Relaxed structures: HgZn5S3Se3

The amount of Al in HgZn5S3Se3 was varied, by putting it in place of one Zn atom (site 5 of 5) in cells of 36 and 12 atoms. In each cell the atoms and the lattice relaxed.

Al substituting for Zn (site 5 of 5) in HgZn5S3Se3 (P3m1), 6.67% Al, relaxed in PBEsol (GPAW):
{"group": "P31m", "cell": {"a": 6.844, "c": 19.542}, "sites": [["Al", "1a", 0, 0, 0.1694], ["Hg", "1a", 0, 0, 0.6595], ["Hg", "2b", "1/3", "2/3", 0.6596], ["S", "1a", 0, 0, 0.5288], ["S", "2b", "1/3", "2/3", 0.5291], ["S", "3c", 0, 0.3346, 0.3743], ["S", "3c", 0, 0.6665, 0.7149], ["Se", "1a", 0, 0, 0.0456], ["Se", "2b", "1/3", "2/3", 0.0441], ["Se", "3c", 0, 0.3321, 0.8763], ["Se", "3c", 0, 0.6695, 0.2136], ["Zn", "2b", "1/3", "2/3", 0.1674], ["Zn", "3c", 0, 0.3336, 0.4959], ["Zn", "3c", 0, 0.3371, 0.9991], ["Zn", "3c", 0, 0.6656, 0.8316], ["Zn", "3c", 0, 0.6684, 0.3432]]}

Al substituting for Zn (site 5 of 5) in HgZn5S3Se3 (P3m1), 20% Al, spin-polarized, relaxed in PBEsol (GPAW):
12
Lattice="4.0047 0 0 -2.0024 -3.4682 0 0 0 -19.2952" pbc="T T T"
Se 0 0 -16.895
Zn 2.002 -1.156 -16.053
S 2.002 -1.156 -13.77
Hg 0 -2.312 -12.743
S 0 -2.312 -10.189
Zn 0 0 -9.572
S 0 0 -7.191
Zn 2.002 -1.156 -6.658
Se 2.002 -1.156 -4.072
Al 0 -2.312 -3.289
Se 0 -2.312 -0.86
Zn 0 0 -0.007
